ScHf3Te8 (C2/m)

The starting structure is a calculated one from the Alexandria database (agm006023849).

Method
The geometry is from rVV10 (our DFT code, 420 eV cutoff) under symmetry constraints. Single-point runs followed with the hybrid HSE06+D3(BJ) (our DFT code) and the hybrid HISS (our DFT code). Values from r2SCAN+D3(BJ) (VASP) follow a separate relaxation.

Computing times, on virtual CPUs of a shared AMD EPYC server
Method | k-points | One run
rVV10 (our DFT code) | 5×5×5 | 56 s on 2 CPUs
r2SCAN+D3(BJ) (VASP) | 5×5×5 | not given
r2SCAN-L (VASP) | 5×5×5 | not given
HSE06+D3(BJ) (our DFT code) | 5×5×5 | 72 s on 12 CPUs
HISS (our DFT code) | 5×5×5 | 72 s on 12 CPUs
One run is the wall time to compute the 12-atom cell from scratch, at fixed geometry with those k-points, plus any analysis of its bands, orbitals and charges, which differs between methods.

The relaxed crystal lies within 0.1 Å of the higher symmetry R-3m. In a test of crystals so near a higher symmetry, about one in twenty had stopped over 1 meV per atom short of its minimum. HSE06+D3(BJ) tends to make a metal's bands too wide and its moments too large, so a GGA is often nearer to measurement. HISS tends to make a metal's bands too wide and its moments too large, so a GGA is often nearer to measurement. HISS is a doubly range-separated hybrid on PBE, with exact exchange only at middle range. The density of states is a broadened average over interpolated bands, and can be 20% or more from the value at the Fermi level itself. The geometry comes from the rVV10 functional, which tends to make lattice constants too large, by up to about 3%.

Structure
The crystal is monoclinic (C2/m). Its primitive cell in POSCAR format:
ScHf3Te8
1.0
6.9654 -4.0219 0.0296
6.9654 4.0219 0.0296
-4.6898 0 6.8708
Sc Te Hf
1 8 3
Direct
0 0 0
0.2537 0.2537 0.2563
0.7463 0.7463 0.7437
0.247 0.247 0.7418
0.753 0.753 0.2582
0.7463 0.2501 0.7437
0.2537 0.7499 0.2563
0.7499 0.2537 0.2563
0.2501 0.7463 0.7437
0.5 0.5 0
0 0.5 0
0.5 0 0

Properties
Property | Method and value
Formation energy (eV/atom) | rVV10 gives −0.801, r2SCAN+D3(BJ) gives −1.022
Volume per atom (Å³) | rVV10 gives 32.17, r2SCAN+D3(BJ) gives 31.34
Density of states within 0.4 eV of E_F (states/eV per atom) | rVV10 gives 0.29, HSE06+D3(BJ) gives 0.23, r2SCAN+D3(BJ) gives 0.25, HISS gives 0.22
Highest phonon at Γ (cm⁻¹) | rVV10 gives 211

It has no band gap in rVV10, and the states at the Fermi level are mainly Te p. It has none in HSE06+D3(BJ) or HISS either.

Stability
At 0 K, rVV10 finds no imaginary vibration at the zone centre.